CuSnO3 (C2/m)

CuSnO3 was derived from ZnSnO3 (C2/m; itself made from Ga2O3 by substitution) by replacing Zn by Cu.

How was it computed?
GPAW relaxed the cell in PBEsol, with GPAW's PBE PAW data sets, plane waves to 800 eV, Gaussian smearing of 0.1 eV. A copy was also relaxed with the machine-learned potential SevenNet-l3i5.

Computing times, on virtual CPUs of a shared server
Method | k-points | One run
PBEsol (GPAW) | 10×10×10 | 22 min on 8 CPUs
SevenNet-l3i5 | n/a | under 1 s on 1 CPU
One run is the wall time to compute the 10-atom cell from scratch, at fixed geometry with those k-points, plus any analysis of its bands, orbitals and charges, which differs between methods.

The density of states is a broadened average over interpolated bands, and can be 20% or more from the value at the Fermi level itself. PBEsol often misses the gap of magnetic compounds like this one. The spins were started parallel, and another order may lie lower.

What does the calculation predict?
Formation energy (eV/atom): PBEsol gives −1.126, SevenNet-l3i5 gives −1.080
Spin moment per atom (μB): PBEsol gives 0.20
Volume per atom (Å³): PBEsol gives 12.25, SevenNet-l3i5 gives 13.40
Bulk modulus (GPa): SevenNet-l3i5 gives 67
Density of states at E_F (states/eV per atom): PBEsol gives 0.32

It has no band gap in PBEsol, and the states at the Fermi level are mainly Cu d and O p. Local-orbital LDA in the program CP2K has no result, as its relaxation didn't settle in 14 steps.

What is known of its stability?
At 0 K, SevenNet-l3i5 finds no imaginary vibration in a supercell of 80 atoms.

Where are the atoms?
The crystal is monoclinic (C2/m). Its primitive cell in POSCAR format:
CuSnO3
1.0
0 -3.2371 0
-5.5691 1.6185 0.5988
-3.7865 -1.6185 -6.387
O Cu Sn
6 2 2
Direct
0.2435 0.714 0.2271
0.7565 0.286 0.7729
0.6254 0.7904 0.5395
0.3746 0.2096 0.4605
0.9098 0.6963 0.8768
0.0902 0.3037 0.1232
0.2774 0.9252 0.3704
0.7226 0.0748 0.6296
0.3338 0.4823 0.8146
0.6662 0.5177 0.1854